Computed properties of Mg3InPt4Zn4 (Pmm2)

Mg3InPt4Zn4 was derived from MgNiZn (Imma; itself made from MgCu2 by substitution) by replacing Ni by Pt, then replacing 25% of the Mg by In in an ordered pattern.

Method
PBEsol: plane-wave DFT (VASP), gave the structure
PET-MAD-S 1.6: machine-learned potential, relaxed for itself

Computing times, on virtual CPUs of a shared server
Method | k-points | One run
PBEsol (VASP) | 7×6×5 | 3.7 min on 2 CPUs
PET-MAD-S 1.6 | n/a | under 1 s on 1 CPU
One run is the wall time to compute the 12-atom cell from scratch, at fixed geometry with those k-points, plus any analysis of its bands, orbitals and charges, which differs between methods.

The density of states is a broadened average over interpolated bands, and can be 20% or more from the value at the Fermi level itself.

Structure
The crystal is orthorhombic (Pmm2). Its primitive cell in POSCAR format:
Mg3InPt4Zn4
1.0
-4.9601 0 0
0 -5.4656 0
0 0 7.1111
In Mg Pt Zn
1 3 4 4
Direct
0.5 0.75 0.8684
0 0.25 0.3653
0 0.75 0.6301
0.5 0.25 0.136
0 0.0007 0.0004
0.5 0.4998 0.4997
0 0.4993 0.0004
0.5 0.0002 0.4997
0.7518 0.75 0.2527
0.2475 0.25 0.7474
0.2482 0.75 0.2527
0.7525 0.25 0.7474

Properties
Property | Method and value
Formation energy (eV/atom) | PBEsol gives −0.576, PET-MAD-S 1.6 gives −0.633
Volume per atom (Å³) | PBEsol gives 16.07, PET-MAD-S 1.6 gives 16.27
Bulk modulus (GPa) | PET-MAD-S 1.6 gives 116
Density of states within 0.4 eV of E_F (states/eV per atom) | PBEsol gives 0.30

It has no band gap in PBEsol.

Stability
At 0 K, PET-MAD-S 1.6 finds no imaginary vibration in a supercell of 48 atoms. Its PBEsol energy of mixing from MgPtZn and InPtZn in the Imma structure is −18 meV/atom.